Relaxed structures: Fe5Co4Ni

Biaxial strain was applied to Fe5Co4Ni in the (0001) plane. Positive strain is tensile. Indices refer to the conventional cell of the ordered crystal (R-3m). On the cubic axes of the simpler crystal in which Co and Ni aren't told apart, (0001) is of the type {111}. The atoms and the rest of the lattice relaxed, so that the only stress is the imposed one.

Fe5Co4Ni (R-3m), +0.75% biaxial strain in the (0001) plane, spin-polarized, relaxed in PBEsol (VASP):
{"group": "R-3m", "cell": {"a": 3.988, "c": 24.115}, "sites": [["Co", "6c", 0, 0, 0.2002], ["Co", "6c", 0, 0, 0.3991], ["Fe", "3b", 0, 0, 0.5], ["Fe", "6c", 0, 0, 0.1006], ["Fe", "6c", 0, 0, 0.2992], ["Ni", "3a", 0, 0, 0]]}

Fe5Co4Ni (R-3m), +1.5% biaxial strain in the (0001) plane, spin-polarized, relaxed in PBEsol (VASP):
{"group": "R-3m", "cell": {"a": 4.018, "c": 24.019}, "sites": [["Co", "6c", 0, 0, 0.2002], ["Co", "6c", 0, 0, 0.3992], ["Fe", "3b", 0, 0, 0.5], ["Fe", "6c", 0, 0, 0.1006], ["Fe", "6c", 0, 0, 0.2992], ["Ni", "3a", 0, 0, 0]]}

Fe5Co4Ni (R-3m), +2.25% biaxial strain in the (0001) plane, spin-polarized, relaxed in PBEsol (VASP):
{"group": "R-3m", "cell": {"a": 4.047, "c": 23.929}, "sites": [["Co", "6c", 0, 0, 0.2001], ["Co", "6c", 0, 0, 0.3993], ["Fe", "3b", 0, 0, 0.5], ["Fe", "6c", 0, 0, 0.1006], ["Fe", "6c", 0, 0, 0.2993], ["Ni", "3a", 0, 0, 0]]}

Fe5Co4Ni (R-3m), +2.25% biaxial strain in the (0001) plane, other dimensions held, spin-polarized, relaxed in PBEsol (VASP):
{"group": "R-3m", "cell": {"a": 4.047, "c": 24.217}, "sites": [["Co", "6c", 0, 0, 0.2002], ["Co", "6c", 0, 0, 0.3992], ["Fe", "3b", 0, 0, 0.5], ["Fe", "6c", 0, 0, 0.1006], ["Fe", "6c", 0, 0, 0.2992], ["Ni", "3a", 0, 0, 0]]}
